Triclinic K4InGa3S8 from first principles

This crystal was modelled from AgInS2 (Pna21) by replacing Ag by K, then replacing 75% of the In by Ga in an ordered pattern.

Method
Structure relaxed by r2SCAN in the program VASP. Also run on that structure: the hybrid HSE06 (VASP). Relaxed separately: PBEsol (GPAW).

Computing times, on virtual CPUs of a shared AMD EPYC server
Method | k-points | One run
r2SCAN (VASP) | 4×2×4 | not given
r2SCAN (GPAW) | 4×2×4 | 17 min on 8 CPUs
PBEsol (GPAW) | 4×2×4 | 3 min on 4 CPUs
HSEsol (VASP) | 2×1×2 | not given
HSE06 (VASP) | 2×1×2 | not given
One run is the wall time to compute the 16-atom cell from scratch, at fixed geometry with those k-points, plus any analysis of its bands, orbitals and charges, which differs between methods.

The formation energy's elemental references include the S8 molecule.

Structure
The crystal is triclinic (P1). Its primitive cell in POSCAR format:
K4InGa3S8
1.0
-0.0062 0.0216 6.4319
10.2361 0.0026 -0.01
0.0015 6.409 0.0216
S K Ga In
8 4 3 1
Direct
0.0136 0.575 0.3572
0.9765 0.4216 0.857
0.4776 0.0921 0.8637
0.517 0.9266 0.3868
0.1087 0.1792 0.4323
0.9161 0.8211 0.9381
0.3926 0.6614 0.9305
0.6108 0.3234 0.43
0.9866 0.1267 0.9563
0.0113 0.8758 0.4565
0.5055 0.621 0.4516
0.4903 0.3762 0.9606
0.0494 0.6191 0.0056
0.9517 0.3745 0.5061
0.4489 0.1314 0.5128
0.5435 0.8748 0.0071

Stability
At 0 K, the machine-learned potential MACE-MPA-0 finds no imaginary vibration in a supercell of 64 atoms.

Properties
Property | Method and value
Band gap (eV) | r2SCAN gives 3.02, HSE06 gives 3.62, PBEsol gives 2.46
Formation energy (eV/atom) | r2SCAN gives −1.164, PBEsol gives −0.991
Volume per atom (Å³) | r2SCAN gives 26.37, PBEsol gives 26.01
Harmonic-mean electron mass (m_e) | r2SCAN gives 0.402, PBEsol gives 0.354

In r2SCAN the gap is direct; the valence edge is mainly S p; the conduction edge is mainly S p, S s and Ga s.